Crystal record: Sc2Se2S (R3m)

Sc2Se2S was built from Sb2Se2Te (R3m) by replacing Te by S, then replacing Sb by Sc.

VASP relaxed the cell in rev-vdW-DF2, with PBE PAW potentials (S, Sc_sv, Se), a 450 eV cutoff, Gaussian smearing of 0.02 eV. That geometry also served for the hybrid HSE06 (VASP) and TASK (VASP). A copy was also relaxed with r2SCAN+rVV10 (VASP).

Computing times, on virtual CPUs of a shared Intel Xeon server
Method | k-points | One run
rev-vdW-DF2 (VASP) | 8×8×3 | 1.7 min on 1 CPU
r2SCAN+rVV10 (VASP) | 8×8×3 | 2.9 min on 2 CPUs
TASK (VASP) | 8×8×3 | 13 min on 1 CPU
sX-LDA (VASP) | 4×4×2 | 14 min on 2 CPUs
HSE06 (VASP) | 4×4×2 | 9.1 min on 2 CPUs
One run is the wall time to compute the 5-atom cell from scratch, at fixed geometry with those k-points, plus any analysis of its bands, orbitals and charges, which differs between methods. Semilocal runs correct the energies, forces and stresses of sX-LDA (VASP) and HSE06 (VASP) for a coarse k-mesh, and a single run's time leaves them out.

The formation energy's elemental references include the S8 molecule. TASK is a meta-GGA for band gaps, whose exchange depends strongly on the kinetic energy density, with LDA correlation. The HSE06 k-mesh is coarse, which can put its gap about 0.05 eV off.

Trigonal, R3m (No. 160, hexagonal axes), with a = 3.809 Å, c = 27.535 Å
Se 3a (0, 0, 0.6090), 3a (0, 0, 0.8274)
Sc 3a (0, 0, 0.0076), 3a (0, 0, 0.2110)
S 3a (0, 0, 0.3833)

Property | rev-vdW-DF2 | HSE06 | r2SCAN+rVV10 | TASK
Band gap (eV) | 1.34 | 2.25 | 1.78 | 2.25
Formation energy (eV/atom) | −1.800 | n/a | −2.004 | n/a
Volume per atom (Å³) | 23.06 | n/a | 23.32 | n/a
Bulk modulus (GPa) | 37 | n/a | 38 | n/a
Harmonic-mean electron mass (m_e) | 0.660 | 0.627 | 0.713 | 0.752
Harmonic-mean hole mass (m_e) | 0.51 | 0.81 | 0.85 | 0.92
Shear modulus (GPa) | 21 | n/a | 22 | n/a
Highest TO phonon at Γ (cm⁻¹) | 325 | n/a | 335 | n/a

In rev-vdW-DF2 the gap is indirect; the valence edge is mainly Se p; the conduction edge is mainly Sc d.

At 0 K, rev-vdW-DF2 finds no imaginary vibration at the zone centre.